Relaxed structures: WMoS2Te2

Biaxial strain was applied to WMoS2Te2 in the (0001) plane. Positive strain is tensile. Indices refer to the conventional cell of the ordered crystal (P-6m2). The atoms and the rest of the lattice relaxed, so that the only stress is the imposed one.

WMoS2Te2 (P-6m2), +1.5% biaxial strain in the (0001) plane, relaxed in PBE+D3(BJ) (VASP):
{"group": "P-6m2", "cell": {"a": 3.366, "c": 12.795}, "sites": [["Mo", "1a", 0, 0, 0], ["S", "2h", "1/3", "2/3", 0.1169], ["Te", "2g", 0, 0, 0.3526], ["W", "1d", "1/3", "2/3", 0.5]]}

WMoS2Te2 (P-6m2), +3% biaxial strain in the (0001) plane, relaxed in PBE+D3(BJ) (VASP):
{"group": "P-6m2", "cell": {"a": 3.416, "c": 12.703}, "sites": [["Mo", "1a", 0, 0, 0], ["S", "2h", "1/3", "2/3", 0.1166], ["Te", "2g", 0, 0, 0.3533], ["W", "1d", "1/3", "2/3", 0.5]]}

WMoS2Te2 (P-6m2), +4.5% biaxial strain in the (0001) plane, relaxed in PBE+D3(BJ) (VASP):
{"group": "P-6m2", "cell": {"a": 3.465, "c": 12.634}, "sites": [["Mo", "1a", 0, 0, 0], ["S", "2h", "1/3", "2/3", 0.1163], ["Te", "2g", 0, 0, 0.3542], ["W", "1d", "1/3", "2/3", 0.5]]}

WMoS2Te2 (P-6m2), +4.5% biaxial strain in the (0001) plane, other dimensions held, relaxed in PBE+D3(BJ) (VASP):
{"group": "P-6m2", "cell": {"a": 3.465, "c": 12.877}, "sites": [["Mo", "1a", 0, 0, 0], ["S", "2h", "1/3", "2/3", 0.1143], ["Te", "2g", 0, 0, 0.3566], ["W", "1d", "1/3", "2/3", 0.5]]}
